Relaxed structures: CdZnTe2

One point defect at a time was put into CdZnTe2: Te-on-Cd antisite; O interstitial. The perfect cell has 32 atoms. Its lattice was held, and the atoms relaxed.

A neutral Te-on-Cd antisite in CdZnTe2 (P-4m2), 32-atom cell, relaxed in r2SCAN (VASP):
32
Lattice="6.3895 8.9293 0 6.3895 0 8.9293 6.3895 0 -8.9293" pbc="T T T"
Te 11.119 4.512 -6.637
Te 8.178 2.232 -4.62
Zn 9.642 0.111 -4.375
Zn 9.642 4.353 -4.375
Te 8.175 6.636 -4.421
Zn 3.125 0.005 -4.311
Cd 6.555 2.232 -2.384
Cd 12.756 6.691 -2.271
Te 4.734 0.038 -2.217
Te 11.085 0.007 -2.161
Cd 12.821 2.232 -2.155
Te 11.085 4.457 -2.161
Te 1.966 2.232 -0.085
Te 8.112 2.232 -0.019
Zn 3.329 4.508 0.042
Zn 9.482 4.517 -0.043
Te 14.482 6.618 -0.038
Te 8.093 6.776 -0.038
Zn 9.719 8.885 0.042
Zn 15.871 8.876 -0.043
Te 12.164 2.232 1.512
Cd 6.382 2.232 2.195
Te 10.826 4.656 2.265
Cd 6.491 6.717 2.267
Cd 12.88 6.677 2.267
Te 17.216 8.738 2.265
Te 11.119 8.881 2.293
Te 8.081 2.232 4.467
Te 8.175 6.757 4.509
Zn 9.514 4.459 4.618
Te 11.123 4.426 6.713
Cd 12.756 6.703 6.658

A neutral Te-on-Cd antisite in CdZnTe2 (P-4m2), 32-atom cell, relaxed in PBE (VASP):
32
Lattice="6.4422 9.0294 0 6.4422 0 9.0294 6.4422 0 -9.0294" pbc="T T T"
Te 11.205 4.554 -6.713
Te 8.22 2.257 -4.676
Te 8.241 6.713 -4.472
Zn 3.158 0.005 -4.361
Zn 9.711 0.123 -4.424
Zn 9.711 4.392 -4.424
Cd 6.616 2.257 -2.393
Cd 12.864 6.768 -2.295
Te 4.774 0.042 -2.235
Te 11.18 0.006 -2.192
Cd 12.921 2.257 -2.196
Te 11.18 4.508 -2.192
Te 1.955 2.257 -0.089
Te 8.189 2.257 -0.012
Zn 3.344 4.559 0.043
Zn 9.572 4.568 -0.041
Te 14.599 6.701 -0.035
Te 8.157 6.843 -0.035
Zn 9.787 8.984 0.043
Zn 16.014 8.976 -0.041
Te 12.277 2.257 1.537
Cd 6.439 2.257 2.219
Te 10.933 4.707 2.287
Cd 6.543 6.776 2.294
Cd 12.985 6.768 2.294
Te 17.375 8.836 2.287
Te 11.205 8.99 2.317
Te 8.151 2.257 4.514
Te 8.241 6.831 4.557
Zn 9.6 4.509 4.668
Cd 12.864 6.775 6.734
Te 11.216 4.472 6.794

A neutral O interstitial in CdZnTe2 (P-4m2), 32-atom cell, relaxed in r2SCAN (VASP):
33
Lattice="6.3895 8.9293 0 6.3895 0 8.9293 6.3895 0 -8.9293" pbc="T T T"
Te 11.015 4.414 -6.717
Te 8.042 2.24 -4.461
Zn 9.547 4.422 -4.47
Te 8.099 6.68 -4.487
Zn 9.502 0.017 -4.266
Te 11.084 4.487 -2.299
Cd 12.824 6.698 -2.311
Te 11.045 8.9 -2.263
Cd 6.353 2.225 -2.236
Te 17.426 8.888 -2.104
Te 8.229 2.27 -0.12
Zn 9.65 4.507 -0.068
Te 14.538 6.655 -0.064
Zn 9.476 8.922 -0.101
Te 1.68 2.227 -0.045
Zn 3.197 4.421 -0.043
Te 8.089 6.668 -0.032
Zn 15.977 8.903 0.073
Te 5.022 0.018 1.721
Cd 6.551 2.384 2.098
Cd 12.761 2.208 2.21
Te 11.025 4.431 2.213
Cd 6.351 6.648 2.2
Cd 12.846 6.553 2.171
Te 17.439 8.899 2.268
O 4.521 0.509 3.512
Te 8.088 2.202 4.438
Te 8.146 6.691 4.388
Zn 9.558 4.422 4.456
Zn 15.952 8.911 4.456
Cd 6.322 2.191 6.642
Te 11.031 4.442 6.668
Cd 12.751 6.674 6.664

A neutral O interstitial in CdZnTe2 (P-4m2), 32-atom cell, relaxed in PBE (VASP):
33
Lattice="6.4422 9.0294 0 6.4422 0 9.0294 6.4422 0 -9.0294" pbc="T T T"
Te 11.115 4.466 -6.791
Te 8.106 2.264 -4.51
Zn 9.626 4.474 -4.521
Te 8.164 6.752 -4.534
Zn 15.996 9.021 -4.328
Cd 6.403 2.257 -2.269
Te 11.174 4.529 -2.321
Cd 12.916 6.768 -2.319
Te 11.14 9.004 -2.291
Te 17.569 8.991 -2.147
Te 8.291 2.289 -0.126
Zn 9.721 4.552 -0.072
Te 14.661 6.734 -0.064
Zn 9.564 9.023 -0.103
Te 1.694 2.251 -0.041
Zn 3.226 4.471 -0.037
Te 8.155 6.746 -0.029
Zn 16.125 9.004 0.063
Te 5.076 0.022 1.749
Cd 6.618 2.414 2.119
Cd 12.868 2.241 2.24
Te 11.12 4.486 2.234
Cd 12.96 6.627 2.193
Cd 6.403 6.726 2.223
Te 17.589 9.004 2.288
O 4.539 0.508 3.553
Te 8.158 2.231 4.489
Zn 9.645 4.476 4.504
Te 8.186 6.749 4.452
Zn 16.085 9.009 4.5
Cd 6.381 2.215 6.721
Te 11.127 4.499 6.746
Cd 12.857 6.757 6.745
